Relaxed structures: HfZr2TiO8

In HfZr2TiO8, every Ti atom was replaced by Si or Ge. Each began in the structure of HfZr2TiO8, and the atoms and the lattice relaxed within its symmetry.

HfZr2TiO8 (Pmm2), unstable to distortion according to a learned potential, relaxed in PBE:
{"group": "Pmm2", "cell": {"a": 3.564, "b": 3.567, "c": 10.544}, "sites": [["Hf", "1a", 0, 0, 0.996], ["O", "1b", 0, 0.5, 0.1533], ["O", "1b", 0, 0.5, 0.4079], ["O", "1b", 0, 0.5, 0.6669], ["O", "1b", 0, 0.5, 0.9026], ["O", "1c", 0.5, 0, 0.0912], ["O", "1c", 0.5, 0, 0.3458], ["O", "1c", 0.5, 0, 0.5982], ["O", "1c", 0.5, 0, 0.8341], ["Ti", "1d", 0.5, 0.5, 0.7505], ["Zr", "1a", 0, 0, 0.5039], ["Zr", "1d", 0.5, 0.5, 0.2497]]}

HfZr2SiO8 (Pmm2), unstable to distortion according to a learned potential, relaxed in PBE:
{"group": "Pmm2", "cell": {"a": 3.485, "b": 3.516, "c": 10.774}, "sites": [["Hf", "1a", 0, 0, 0.996], ["O", "1b", 0, 0.5, 0.1548], ["O", "1b", 0, 0.5, 0.4094], ["O", "1b", 0, 0.5, 0.679], ["O", "1b", 0, 0.5, 0.9061], ["O", "1c", 0.5, 0, 0.0891], ["O", "1c", 0.5, 0, 0.3434], ["O", "1c", 0.5, 0, 0.594], ["O", "1c", 0.5, 0, 0.8231], ["Si", "1d", 0.5, 0.5, 0.7522], ["Zr", "1a", 0, 0, 0.5027], ["Zr", "1d", 0.5, 0.5, 0.2501]]}

HfZr2GeO8 (Pmm2), unstable to distortion according to a learned potential, relaxed in PBE:
{"group": "Pmm2", "cell": {"a": 3.541, "b": 3.56, "c": 10.751}, "sites": [["Ge", "1d", 0.5, 0.5, 0.7515], ["Hf", "1a", 0, 0, 0.9986], ["O", "1b", 0, 0.5, 0.156], ["O", "1b", 0, 0.5, 0.408], ["O", "1b", 0, 0.5, 0.6694], ["O", "1b", 0, 0.5, 0.9089], ["O", "1c", 0.5, 0, 0.0907], ["O", "1c", 0.5, 0, 0.3426], ["O", "1c", 0.5, 0, 0.5914], ["O", "1c", 0.5, 0, 0.8322], ["Zr", "1a", 0, 0, 0.5007], ["Zr", "1d", 0.5, 0.5, 0.25]]}

HfZr2SiO8 (Pmm2), held on the lattice of HfZr2TiO8, relaxed in PBE:
{"group": "Pmm2", "cell": {"a": 3.564, "b": 3.567, "c": 10.544}, "sites": [["Hf", "1a", 0, 0, 0.9965], ["O", "1b", 0, 0.5, 0.1549], ["O", "1b", 0, 0.5, 0.4094], ["O", "1b", 0, 0.5, 0.6752], ["O", "1b", 0, 0.5, 0.9059], ["O", "1c", 0.5, 0, 0.0894], ["O", "1c", 0.5, 0, 0.344], ["O", "1c", 0.5, 0, 0.5946], ["O", "1c", 0.5, 0, 0.8259], ["Si", "1d", 0.5, 0.5, 0.751], ["Zr", "1a", 0, 0, 0.5035], ["Zr", "1d", 0.5, 0.5, 0.2498]]}
